Relaxed structures: CdTe

In CdTe, a fraction x of the Cd atoms was replaced by Hg. Every composition used one cell of 12 atoms with 6 of these sites, and the atoms and the lattice relaxed.

CdTe (P63mc), relaxed in HSEsol (VASP):
{"group": "P6_3mc", "cell": {"a": 4.575, "c": 7.502}, "sites": [["Cd", "2b", "1/3", "2/3", 0.5001], ["Te", "2b", "1/3", "2/3", 0.1256]]}

Cd2HgTe3 (Cmc21), relaxed in r2SCAN (VASP):
{"group": "Cmc2_1", "cell": {"a": 13.903, "b": 8.027, "c": 7.61}, "sites": [["Cd", "8b", 0.1669, 0.1666, 0.4998], ["Hg", "4a", 0, 0.3334, 0.0009], ["Te", "4a", 0, 0.3327, 0.3753], ["Te", "8b", 0.1669, 0.1663, 0.8736]]}

Cd2HgTe3 (Cmc21), relaxed in PBEsol (VASP):
{"group": "Cmc2_1", "cell": {"a": 13.768, "b": 7.949, "c": 7.535}, "sites": [["Cd", "8b", 0.1669, 0.1667, 0.0002], ["Hg", "4a", 0, 0.3332, 0.4994], ["Te", "4a", 0, 0.3328, 0.1248], ["Te", "8b", 0.1669, 0.1662, 0.6263]]}

Cd2HgTe3 (Cmc21), relaxed in HSEsol (VASP):
{"group": "Cmc2_1", "cell": {"a": 13.725, "b": 7.925, "c": 7.507}, "sites": [["Cd", "8b", 0.1668, 0.1667, 0.4997], ["Hg", "4a", 0, 0.3335, 0.0006], ["Te", "4a", 0, 0.3334, 0.3747], ["Te", "8b", 0.1666, 0.1666, 0.874]]}

CdHg2Te3 (Cmc21), relaxed in PBEsol (VASP):
{"group": "Cmc2_1", "cell": {"a": 13.785, "b": 7.959, "c": 7.549}, "sites": [["Cd", "4a", 0, 0.1665, 0.5], ["Hg", "8b", 0.1668, 0.3329, 0.0003], ["Te", "4a", 0, 0.1661, 0.8734], ["Te", "8b", 0.1664, 0.3334, 0.3745]]}

CdHg2Te3 (Cmc21), relaxed in HSEsol (VASP):
{"group": "Cmc2_1", "cell": {"a": 13.726, "b": 7.926, "c": 7.509}, "sites": [["Cd", "4a", 0, 0.1667, 0.5], ["Hg", "8b", 0.1669, 0.3332, 0], ["Te", "4a", 0, 0.1666, 0.8742], ["Te", "8b", 0.1666, 0.3336, 0.3743]]}

CdHg2Te3 (Cmc21), relaxed in HSE06 (VASP):
{"group": "Cmc2_1", "cell": {"a": 13.912, "b": 8.035, "c": 7.601}, "sites": [["Cd", "4a", 0, 0.1666, 0.0005], ["Hg", "8b", 0.1668, 0.3331, 0.4996], ["Te", "4a", 0, 0.1668, 0.6261], ["Te", "8b", 0.1668, 0.3337, 0.1256]]}

CdHg2Te3 (Cmc21), relaxed in LDA (SIESTA):
{"group": "Cmc2_1", "cell": {"a": 13.746, "b": 7.935, "c": 7.511}, "sites": [["Cd", "4a", 0, 0.1664, 0.0001], ["Hg", "8b", 0.1663, 0.3327, 0.5003], ["Te", "4a", 0, 0.1648, 0.627], ["Te", "8b", 0.1661, 0.333, 0.1247]]}

CdHg5Te6 (P31m), relaxed in r2SCAN (VASP):
{"group": "P31m", "cell": {"a": 8.04, "c": 7.626}, "sites": [["Cd", "1a", 0, 0, 0.4995], ["Hg", "2b", "1/3", "2/3", 0.5004], ["Hg", "3c", 0, 0.3333, 0.0002], ["Te", "1a", 0, 0, 0.8731], ["Te", "2b", "1/3", "2/3", 0.8744], ["Te", "3c", 0, 0.333, 0.3743]]}

CdHg5Te6 (P31m), relaxed in HSEsol (VASP):
{"group": "P31m", "cell": {"a": 7.921, "c": 7.487}, "sites": [["Cd", "1a", 0, 0, 0.5], ["Hg", "2b", "1/3", "2/3", 0.4981], ["Hg", "3c", 0, 0.3339, 0.9994], ["Te", "1a", 0, 0, 0.8756], ["Te", "2b", "1/3", "2/3", 0.8748], ["Te", "3c", 0, 0.3331, 0.3754]]}

CdHg5Te6 (P31m), relaxed in HSE06 (VASP):
{"group": "P31m", "cell": {"a": 8.022, "c": 7.594}, "sites": [["Cd", "1a", 0, 0, 0.5009], ["Hg", "2b", "1/3", "2/3", 0.4971], ["Hg", "3c", 0, 0.3342, 0.9991], ["Te", "1a", 0, 0, 0.8766], ["Te", "2b", "1/3", "2/3", 0.8748], ["Te", "3c", 0, 0.3329, 0.3757]]}

HgTe (P63mc), relaxed in r2SCAN (VASP):
{"group": "P6_3mc", "cell": {"a": 4.644, "c": 7.629}, "sites": [["Hg", "2b", "1/3", "2/3", 0.5001], ["Te", "2b", "1/3", "2/3", 0.8742]]}
